Crystal record: CdSnSCl2 (Cmcm)

The starting structure is a calculated one from the Open Quantum Materials Database.

Method
r2SCAN+rVV10: meta-GGA DFT (VASP), gave the structure
G0W0@r2SCAN: many-body GW (VASP), at the r2SCAN+rVV10 geometry
rev-vdW-DF2: plane-wave DFT (VASP), relaxed for itself

Computing times, on virtual CPUs of a shared Intel Xeon server
Method | k-points | One run
r2SCAN+rVV10 (VASP) | 7×7×3 | 5.2 min on 16 CPUs
rev-vdW-DF2 (VASP) | 7×7×3 | 2.8 min on 8 CPUs
r2SCAN (VASP) | 7×7×3 | 17 min on 2 CPUs
MS-B86bl (VASP) | 7×7×3 | 10 min on 4 CPUs
DSH (VASP) | 4×4×2 | 17 min on 16 CPUs
HSE06 (VASP) | 4×4×2 | 14 min on 16 CPUs
G0W0@r2SCAN (VASP) | 3×3×1 | 13 min on 16 CPUs
evGW0@r2SCAN (VASP) | 3×3×1 | 38 min on 16 CPUs
G0W0+BSE (VASP) | 7×7×3 | 85 min on 16 CPUs
One run is the wall time to compute the 10-atom cell from scratch, at fixed geometry with those k-points, plus any analysis of its bands, orbitals and charges, which differs between methods. One run of DSH (VASP) leaves out the run for its permittivity. The time of a method with +BSE in its name includes its semilocal bands and screening, but not the run whose gap it borrows.

The G0W0@r2SCAN k-mesh misses a band edge, which was reached by a step of 0.11 eV along the r2SCAN+rVV10 bands. The formation energy's elemental references include the S8 molecule.

Structure
data_CdSnSCl2
_symmetry_space_group_name_H-M 'Cmcm'
_symmetry_Int_Tables_number 63
_cell_length_a 3.989
_cell_length_b 12.932
_cell_length_c 9.544
_cell_angle_alpha 90
_cell_angle_beta 90
_cell_angle_gamma 90
loop_
_atom_site_label
_atom_site_fract_x
_atom_site_fract_y
_atom_site_fract_z
S1 0 0.07 0.25
Cl1 0 0.3597 0.0438
Cd1 0 0 0
Sn1 0 0.7056 0.25

Properties
Band gap (eV): r2SCAN+rVV10 gives 2.80, G0W0@r2SCAN gives 3.79, rev-vdW-DF2 gives 2.31
Formation energy (eV/atom): r2SCAN+rVV10 gives −1.071, rev-vdW-DF2 gives −0.997
Volume per atom (Å³): r2SCAN+rVV10 gives 24.61, rev-vdW-DF2 gives 24.68
Harmonic-mean electron mass (m_e): rev-vdW-DF2 gives 0.449
Harmonic-mean hole mass (m_e): r2SCAN+rVV10 gives 1.58, rev-vdW-DF2 gives 1.54

In r2SCAN+rVV10 the valence edge is mainly S p, Sn s and Cl p. The self-consistent evGW0@r2SCAN in the program VASP gives a band gap of 3.94 eV. Excitons were added by the Bethe-Salpeter equation (G0W0+BSE, in VASP), on r2SCAN bands moved rigidly to the gap of G0W0@r2SCAN. The equation's k-mesh and limited bands can put its refractive index 5% off, or 10% near the absorption edge. Too narrow a borrowed gap puts the excitons too low by as much, and an index too high. In G0W0+BSE, the mean refractive index at 589 nm is 2.44.